Relaxed structures: Ni2CuAl2

Films of Ni2CuAl2 with (11-20) faces were cut to different thicknesses. Each has the bulk's composition, and bare surfaces. The in-plane lattice was held at the bulk's, and all atoms relaxed.

The (11-20) surface of Ni2CuAl2 (R3m), 5.3 Å film, relaxed in r2SCAN:
20
Lattice="9.9528 0.0032 0 -0.7176 4.568 0 0 0 17.0021" pbc="T T F"
Al 7.911 0.448 6.403
Al 3.864 1.376 6.421
Ni 5.493 3.219 6.688
Cu 1.293 4.16 6.703
Ni 9.522 2.217 6.784
Ni 5.859 0.917 7.754
Cu 1.711 1.829 7.791
Al 7.505 2.742 7.786
Al 3.471 3.669 7.754
Ni 9.141 4.566 7.804
Al 7.864 0.458 9.216
Al 3.83 1.385 9.248
Ni 9.5 2.282 9.199
Ni 5.501 3.202 9.248
Cu 1.352 4.113 9.211
Ni 9.163 4.501 10.219
Ni 5.852 0.935 10.314
Cu 1.651 1.876 10.299
Al 7.552 2.732 10.599
Al 3.505 3.66 10.581

The (11-20) surface of Ni2CuAl2 (R3m), 5.3 Å film, relaxed in PBEsol:
20
Lattice="9.9182 -0.002 0 -0.7175 4.5674 0 0 0 17.0021" pbc="T T F"
Al 7.882 0.443 6.381
Al 3.853 1.374 6.398
Ni 5.473 3.216 6.701
Cu 1.285 4.154 6.703
Ni 9.492 2.218 6.786
Ni 5.838 0.913 7.756
Cu 1.705 1.824 7.794
Al 7.48 2.736 7.787
Al 3.449 3.667 7.755
Ni 9.108 4.563 7.804
Al 7.839 0.453 9.215
Al 3.808 1.383 9.247
Ni 9.467 2.28 9.198
Ni 5.479 3.196 9.246
Cu 1.346 4.107 9.208
Ni 9.134 4.502 10.216
Ni 5.831 0.932 10.301
Cu 1.643 1.871 10.299
Al 7.523 2.727 10.621
Al 3.494 3.658 10.604

The (11-20) surface of Ni2CuAl2 (R3m), 6.7 Å film, relaxed in r2SCAN:
25
Lattice="9.9528 0.0032 0 -0.7176 4.568 0 0 0 18.3361" pbc="T T F"
Al 7.923 0.451 6.403
Al 3.845 1.375 6.351
Ni 5.497 3.217 6.638
Cu 1.263 4.179 6.703
Ni 9.561 2.218 6.794
Ni 5.86 0.923 7.718
Al 3.465 3.667 7.716
Al 7.51 2.744 7.756
Cu 1.723 1.825 7.867
Ni 9.133 4.559 7.895
Al 7.81 0.477 9.168
Al 3.906 1.364 9.168
Ni 9.515 2.251 9.168
Ni 5.484 3.202 9.168
Cu 1.33 4.105 9.168
Ni 9.133 4.559 10.441
Cu 1.723 1.825 10.469
Ni 5.86 0.923 10.618
Al 7.51 2.744 10.58
Al 3.465 3.667 10.62
Ni 9.561 2.218 11.542
Cu 1.263 4.179 11.633
Ni 5.497 3.217 11.698
Al 7.923 0.451 11.933
Al 3.845 1.375 11.985

The (11-20) surface of Ni2CuAl2 (R3m), 6.7 Å film, relaxed in PBEsol:
25
Lattice="9.9182 -0.002 0 -0.7175 4.5674 0 0 0 18.3361" pbc="T T F"
Al 3.837 1.375 6.327
Al 7.896 0.446 6.38
Ni 5.477 3.214 6.646
Cu 1.252 4.177 6.706
Ni 9.533 2.216 6.796
Ni 5.838 0.918 7.718
Al 3.444 3.664 7.71
Al 7.484 2.738 7.752
Cu 1.717 1.822 7.872
Ni 9.099 4.556 7.899
Al 7.778 0.472 9.168
Al 3.892 1.358 9.168
Ni 9.484 2.248 9.168
Ni 5.461 3.196 9.168
Cu 1.322 4.104 9.168
Ni 9.099 4.556 10.437
Cu 1.717 1.822 10.464
Ni 5.838 0.918 10.618
Al 7.484 2.738 10.584
Al 3.444 3.664 10.626
Ni 9.533 2.216 11.54
Cu 1.252 4.177 11.63
Ni 5.477 3.214 11.69
Al 7.896 0.446 11.956
Al 3.837 1.375 12.009

The (11-20) surface of Ni2CuAl2 (R3m), 8.0 Å film, relaxed in r2SCAN:
30
Lattice="9.9528 0.0032 0 -0.7176 4.568 0 0 0 19.6701" pbc="T T F"
Al 7.932 0.459 6.398
Al 3.854 1.368 6.372
Ni 5.496 3.224 6.649
Cu 1.271 4.179 6.726
Ni 9.552 2.209 6.844
Al 3.463 3.661 7.726
Ni 5.856 0.919 7.752
Al 7.508 2.75 7.758
Cu 1.711 1.835 7.891
Ni 9.146 4.556 7.899
Al 7.846 0.474 9.143
Al 3.868 1.366 9.143
Ni 9.511 2.276 9.248
Ni 5.491 3.192 9.185
Cu 1.328 4.105 9.213
Ni 9.152 4.56 10.422
Ni 5.849 0.908 10.486
Cu 1.687 1.821 10.457
Al 7.488 2.758 10.528
Al 3.51 3.65 10.527
Ni 9.505 2.272 11.771
Cu 1.353 4.119 11.779
Al 7.867 0.466 11.912
Al 3.822 1.377 11.944
Ni 5.498 3.204 11.918
Ni 9.194 4.493 12.826
Cu 1.629 1.895 12.945
Ni 5.854 0.94 13.021
Al 7.573 2.743 13.272
Al 3.496 3.652 13.298

The (11-20) surface of Ni2CuAl2 (R3m), 8.0 Å film, relaxed in PBEsol:
30
Lattice="9.9182 -0.002 0 -0.7175 4.5674 0 0 0 19.6701" pbc="T T F"
Al 7.907 0.454 6.379
Al 3.847 1.366 6.351
Ni 5.475 3.221 6.659
Cu 1.261 4.175 6.73
Ni 9.525 2.211 6.848
Al 3.441 3.658 7.721
Ni 5.835 0.913 7.754
Al 7.482 2.745 7.755
Cu 1.705 1.83 7.897
Ni 9.114 4.554 7.902
Al 7.817 0.469 9.139
Al 3.851 1.361 9.139
Ni 9.479 2.272 9.249
Ni 5.467 3.187 9.186
Cu 1.32 4.103 9.215
Ni 9.12 4.556 10.421
Ni 5.826 0.903 10.484
Cu 1.679 1.82 10.455
Al 7.459 2.752 10.531
Al 3.493 3.645 10.531
Ni 9.473 2.27 11.768
Cu 1.346 4.114 11.773
Al 7.84 0.461 11.915
Al 3.8 1.374 11.949
Ni 5.476 3.197 11.916
Ni 9.166 4.495 12.822
Cu 1.619 1.892 12.94
Ni 5.833 0.938 13.011
Al 7.548 2.738 13.291
Al 3.488 3.65 13.319

The (11-20) surface of Ni2CuAl2 (R3m), 9.3 Å film, relaxed in r2SCAN:
35
Lattice="9.9528 0.0032 0 -0.7176 4.568 0 0 0 21.0042" pbc="T T F"
Al 3.85 1.366 6.349
Al 7.946 0.455 6.395
Ni 5.501 3.215 6.641
Cu 1.266 4.193 6.74
Ni 9.571 2.221 6.841
Ni 5.863 0.917 7.722
Al 7.513 2.748 7.744
Al 3.462 3.66 7.691
Cu 1.71 1.835 7.915
Ni 9.146 4.561 7.925
Al 7.839 0.48 9.138
Al 3.879 1.358 9.125
Ni 5.486 3.195 9.182
Cu 1.314 4.107 9.238
Ni 9.514 2.273 9.25
Ni 9.853 0.011 10.502
Ni 5.848 0.906 10.502
Cu 1.687 1.806 10.502
Al 7.499 2.762 10.502
Al 3.485 3.639 10.502
Ni 9.514 2.273 11.754
Ni 5.486 3.195 11.823
Cu 1.314 4.107 11.767
Al 7.839 0.48 11.866
Al 3.879 1.358 11.879
Cu 1.71 1.835 13.089
Ni 9.146 4.561 13.08
Ni 5.863 0.917 13.282
Al 7.513 2.748 13.26
Al 3.462 3.66 13.313
Ni 9.571 2.221 14.164
Cu 1.266 4.193 14.264
Ni 5.501 3.215 14.363
Al 7.946 0.455 14.609
Al 3.85 1.366 14.655

The (11-20) surface of Ni2CuAl2 (R3m), 9.3 Å film, relaxed in PBEsol:
35
Lattice="9.9182 -0.002 0 -0.7175 4.5674 0 0 0 21.0042" pbc="T T F"
Al 3.843 1.365 6.326
Al 7.919 0.45 6.374
Ni 5.48 3.212 6.65
Cu 1.254 4.192 6.743
Ni 9.544 2.219 6.845
Ni 5.842 0.912 7.724
Al 7.488 2.743 7.739
Al 3.44 3.657 7.684
Cu 1.704 1.831 7.924
Ni 9.113 4.557 7.928
Al 7.81 0.475 9.134
Al 3.863 1.354 9.121
Ni 5.464 3.19 9.181
Cu 1.305 4.107 9.239
Ni 9.483 2.268 9.252
Ni 9.82 0.007 10.502
Ni 5.826 0.901 10.502
Cu 1.679 1.807 10.502
Al 7.471 2.756 10.502
Al 3.467 3.636 10.502
Ni 9.483 2.268 11.753
Ni 5.464 3.19 11.823
Cu 1.305 4.107 11.765
Al 7.81 0.475 11.87
Al 3.863 1.354 11.884
Cu 1.704 1.831 13.08
Ni 9.113 4.557 13.077
Ni 5.842 0.912 13.28
Al 7.488 2.743 13.265
Al 3.44 3.657 13.32
Ni 9.544 2.219 14.159
Cu 1.254 4.192 14.261
Ni 5.48 3.212 14.354
Al 7.919 0.45 14.63
Al 3.843 1.365 14.678
